Relaxed structures: AuCrS2

In AuCrS2, every Cr atom was replaced by Mn, Ni or Ga. Each began in the structure of AuCrS2, and the atoms and the lattice relaxed within its symmetry.

AuCrS2 (R-3m), spin-polarized, relaxed in LDA (SIESTA):
{"group": "R-3m", "cell": {"a": 3.349, "c": 21.489}, "sites": [["Au", "3a", 0, 0, 0], ["Cr", "3b", 0, 0, 0.5], ["S", "6c", 0, 0, 0.1074]]}

AuMnS2 (R-3m), spin-polarized, relaxed in LDA (SIESTA):
{"group": "R-3m", "cell": {"a": 3.182, "c": 21.777}, "sites": [["Au", "3b", 0, 0, 0.5], ["Mn", "3a", 0, 0, 0], ["S", "6c", 0, 0, 0.393]]}

AuNiS2 (R-3m), relaxed in LDA (SIESTA):
{"group": "R-3m", "cell": {"a": 3.271, "c": 21.001}, "sites": [["Au", "3b", 0, 0, 0.5], ["Ni", "3a", 0, 0, 0], ["S", "6c", 0, 0, 0.3898]]}

AuGaS2 (R-3m), relaxed in LDA (SIESTA):
{"group": "R-3m", "cell": {"a": 3.541, "c": 21.498}, "sites": [["Au", "3b", 0, 0, 0.5], ["Ga", "3a", 0, 0, 0], ["S", "6c", 0, 0, 0.3938]]}

AuNiS2 (R-3m), held on the lattice of AuCrS2, relaxed in PBEsol (Quantum ESPRESSO):
{"group": "R-3m", "cell": {"a": 3.45, "c": 21.28}, "sites": [["Au", "3b", 0, 0, 0.5], ["Ni", "3a", 0, 0, 0], ["S", "6c", 0, 0, 0.389]]}

AuNiS2 (R-3m), held on the lattice of AuCrS2, relaxed in LDA (SIESTA):
{"group": "R-3m", "cell": {"a": 3.347, "c": 21.496}, "sites": [["Au", "3b", 0, 0, 0.5], ["Ni", "3a", 0, 0, 0], ["S", "6c", 0, 0, 0.3893]]}
